Relaxed structures: TaNb3Co4P4

Shear strain was applied to TaNb3Co4P4 between [100] and [001]. The strain is the decrease of the right angle between them, in hundredths of a radian. Indices refer to the conventional cell of the ordered crystal (Pm). Only the atoms relaxed in the strained cells.

TaNb3Co4P4 (Pm), +2.25% shear strain between [100] and [001], relaxed in r2SCAN (VASP):
{"group": "Pm", "cell": {"a": 6.101, "b": 3.573, "c": 6.909, "beta": 91.26}, "sites": [["Co", "1a", 0.1458, 0, 0.4359], ["Co", "1a", 0.6476, 0, 0.0637], ["Co", "1b", 0.3529, 0.5, 0.939], ["Co", "1b", 0.8548, 0.5, 0.5598], ["Nb", "1a", 0.0232, 0, 0.8273], ["Nb", "1a", 0.5271, 0, 0.6714], ["Nb", "1b", 0.4731, 0.5, 0.329], ["P", "1a", 0.2795, 0, 0.1194], ["P", "1a", 0.7795, 0, 0.38], ["P", "1b", 0.2205, 0.5, 0.6211], ["P", "1b", 0.7197, 0.5, 0.8802], ["Ta", "1b", 0.9764, 0.5, 0.1732]]}

TaNb3Co4P4 (Pm), +2.25% shear strain between [100] and [001], relaxed in PBEsol (VASP):
{"group": "Pm", "cell": {"a": 6.063, "b": 3.567, "c": 6.879, "beta": 91.28}, "sites": [["Co", "1a", 0.1459, 0, 0.4362], ["Co", "1a", 0.6479, 0, 0.0631], ["Co", "1b", 0.3529, 0.5, 0.939], ["Co", "1b", 0.8543, 0.5, 0.5603], ["Nb", "1a", 0.0234, 0, 0.8263], ["Nb", "1a", 0.5265, 0, 0.6725], ["Nb", "1b", 0.4734, 0.5, 0.328], ["P", "1a", 0.2788, 0, 0.1196], ["P", "1a", 0.7779, 0, 0.3803], ["P", "1b", 0.2218, 0.5, 0.621], ["P", "1b", 0.721, 0.5, 0.8794], ["Ta", "1b", 0.9763, 0.5, 0.1742]]}

TaNb3Co4P4 (Pm), +4.5% shear strain between [100] and [001], relaxed in r2SCAN (VASP):
{"group": "Pm", "cell": {"a": 6.102, "b": 3.573, "c": 6.91, "beta": 92.55}, "sites": [["Co", "1a", 0.1465, 0, 0.436], ["Co", "1a", 0.6471, 0, 0.0637], ["Co", "1b", 0.3533, 0.5, 0.939], ["Co", "1b", 0.8543, 0.5, 0.5594], ["Nb", "1a", 0.0214, 0, 0.8265], ["Nb", "1a", 0.5286, 0, 0.6707], ["Nb", "1b", 0.4718, 0.5, 0.3296], ["P", "1a", 0.2793, 0, 0.1188], ["P", "1a", 0.7799, 0, 0.3795], ["P", "1b", 0.2203, 0.5, 0.6217], ["P", "1b", 0.7196, 0.5, 0.8808], ["Ta", "1b", 0.9779, 0.5, 0.1742]]}

TaNb3Co4P4 (Pm), +4.5% shear strain between [100] and [001], relaxed in PBEsol (VASP):
{"group": "Pm", "cell": {"a": 6.064, "b": 3.567, "c": 6.88, "beta": 92.57}, "sites": [["Co", "1a", 0.1464, 0, 0.4363], ["Co", "1a", 0.6476, 0, 0.0629], ["Co", "1b", 0.3531, 0.5, 0.9392], ["Co", "1b", 0.8538, 0.5, 0.5602], ["Nb", "1a", 0.0219, 0, 0.8256], ["Nb", "1a", 0.5278, 0, 0.6718], ["Nb", "1b", 0.4722, 0.5, 0.3286], ["P", "1a", 0.2787, 0, 0.1193], ["P", "1a", 0.7782, 0, 0.38], ["P", "1b", 0.2216, 0.5, 0.6213], ["P", "1b", 0.721, 0.5, 0.8797], ["Ta", "1b", 0.9777, 0.5, 0.1752]]}

TaNb3Co4P4 (Pm), +6.75% shear strain between [100] and [001], relaxed in r2SCAN (VASP):
{"group": "Pm", "cell": {"a": 6.104, "b": 3.573, "c": 6.912, "beta": 93.84}, "sites": [["Co", "1a", 0.1474, 0, 0.4361], ["Co", "1a", 0.6467, 0, 0.0635], ["Co", "1b", 0.3535, 0.5, 0.9391], ["Co", "1b", 0.8536, 0.5, 0.5592], ["Nb", "1a", 0.0195, 0, 0.8256], ["Nb", "1a", 0.5299, 0, 0.6701], ["Nb", "1b", 0.4707, 0.5, 0.3302], ["P", "1a", 0.2792, 0, 0.1182], ["P", "1a", 0.7804, 0, 0.3791], ["P", "1b", 0.22, 0.5, 0.6221], ["P", "1b", 0.7195, 0.5, 0.8815], ["Ta", "1b", 0.9795, 0.5, 0.1753]]}

TaNb3Co4P4 (Pm), +6.75% shear strain between [100] and [001], relaxed in PBEsol (VASP):
{"group": "Pm", "cell": {"a": 6.066, "b": 3.567, "c": 6.883, "beta": 93.86}, "sites": [["Co", "1a", 0.1471, 0, 0.4364], ["Co", "1a", 0.6474, 0, 0.0627], ["Co", "1b", 0.3533, 0.5, 0.9393], ["Co", "1b", 0.8532, 0.5, 0.5601], ["Nb", "1a", 0.0204, 0, 0.8247], ["Nb", "1a", 0.5289, 0, 0.6711], ["Nb", "1b", 0.4712, 0.5, 0.3291], ["P", "1a", 0.2787, 0, 0.1189], ["P", "1a", 0.7785, 0, 0.3797], ["P", "1b", 0.2213, 0.5, 0.6216], ["P", "1b", 0.7209, 0.5, 0.8801], ["Ta", "1b", 0.9791, 0.5, 0.1763]]}
